Relaxed structures: NiSi

One point defect at a time was put into NiSi: Si vacancy; Si-on-Ni antisite. The perfect cell has 32 atoms. Its lattice was held, and the atoms relaxed.

A neutral Si-on-Ni antisite in NiSi (Pmmn), 32-atom cell, relaxed in r2SCAN (VASP):
{"group": "Fmm2", "cell": {"a": 11.961, "b": 13.004, "c": 9.326}, "sites": [["Ni", "4a", 0, 0, 0.8236], ["Ni", "8b", 0.25, 0.25, 0.326], ["Ni", "8c", 0, 0.2479, 0.8302], ["Ni", "8d", 0.2474, 0, 0.8279], ["Ni", "16e", 0.118, 0.1204, 0.1762], ["Ni", "16e", 0.1231, 0.1244, 0.6707], ["Si", "4a", 0, 0, 0.0627], ["Si", "4a", 0, 0, 0.3192], ["Si", "4a", 0, 0, 0.575], ["Si", "8b", 0.25, 0.25, 0.0802], ["Si", "8c", 0, 0.2497, 0.0784], ["Si", "8d", 0.2495, 0, 0.0783], ["Si", "16e", 0.1257, 0.1256, 0.9215], ["Si", "16e", 0.1324, 0.1303, 0.426]]}

A neutral Si-on-Ni antisite in NiSi (Pmmn), 32-atom cell, relaxed in PBEsol (VASP):
{"group": "Fmm2", "cell": {"a": 11.929, "b": 13.003, "c": 9.344}, "sites": [["Ni", "4a", 0, 0, 0.8235], ["Ni", "8b", 0.25, 0.25, 0.3264], ["Ni", "8c", 0, 0.248, 0.8303], ["Ni", "8d", 0.248, 0, 0.828], ["Ni", "16e", 0.1185, 0.121, 0.1757], ["Ni", "16e", 0.1232, 0.1244, 0.6708], ["Si", "4a", 0, 0, 0.0629], ["Si", "4a", 0, 0, 0.3188], ["Si", "4a", 0, 0, 0.5757], ["Si", "8b", 0.25, 0.25, 0.0809], ["Si", "8c", 0, 0.2496, 0.0791], ["Si", "8d", 0.2495, 0, 0.079], ["Si", "16e", 0.1258, 0.1255, 0.9209], ["Si", "16e", 0.1316, 0.1302, 0.4255]]}
